Computed properties of In3AlGa2S2Se4 (Cm)

In3AlGa2S2Se4 was derived from In3Ga3S2Se4 (Cm; itself made from GaSe by substitution) by replacing 33.3% of the Ga by Al in an ordered pattern.

PBE+D3(BJ): plane-wave DFT (VASP), gave the structure
PBE0@PBE: hybrid DFT (GPAW), at the PBE+D3(BJ) geometry
SevenNet-l3i5+D3(BJ): machine-learned potential, relaxed for itself

Computing times, on virtual CPUs of a shared server
Method | k-points | One run
PBE+D3(BJ) (VASP) | 7×7×7 | not given
r2SCAN+D3(BJ) (VASP) | 7×7×7 | not given
PBE0@PBE (GPAW) | 4×4×4 | 25 min on 8 CPUs
SevenNet-l3i5+D3(BJ) | n/a | under 1 s on 1 CPU
One run is the wall time to compute the 12-atom cell from scratch, at fixed geometry with those k-points, plus any analysis of its bands, orbitals and charges, which differs between methods.

The formation energy's elemental references include the S8 molecule.

The crystal is monoclinic (Cm). Its primitive cell in fractional coordinates:
a, b, c = 3.831, 8.412, 10.134 Å; α, β, γ = 79.79°, 100.89°, 103.16°
S 0.6478 0.7069 0.5887
S 0.9151 0.3102 0.5199
Al 0.9208 0.8183 0.0233
Ga 0.5958 0.8334 0.3582
Ga 0.2561 0.8348 0.6775
Se 0.9756 0.6887 0.2626
Se 0.2551 0.3254 0.1848
Se 0.3059 0.691 0.9209
Se 0.5874 0.3235 0.8513
In 0.7375 0.1568 0.3183
In 0.4025 0.1594 0.6456
In 0.0643 0.1457 0.983

Method | Band gap (eV) | Formation energy (eV/atom) | Volume per atom (Å³) | Bulk modulus (GPa)
PBE+D3(BJ) | 0.73 | −0.552 | 25.76 | n/a
PBE0@PBE | 2.05 | n/a | n/a | n/a
SevenNet-l3i5+D3(BJ) | n/a | −0.558 | 25.98 | 28

In PBE+D3(BJ) the gap is direct; the valence edge is mainly Se p and S p.

At 0 K, SevenNet-l3i5+D3(BJ) finds no imaginary vibration in a supercell of 24 atoms. Its PBE+D3(BJ) energy of mixing from In3Ga3S2Se4 and In3Al3S2Se4 in the Cm structure is +4 meV/atom.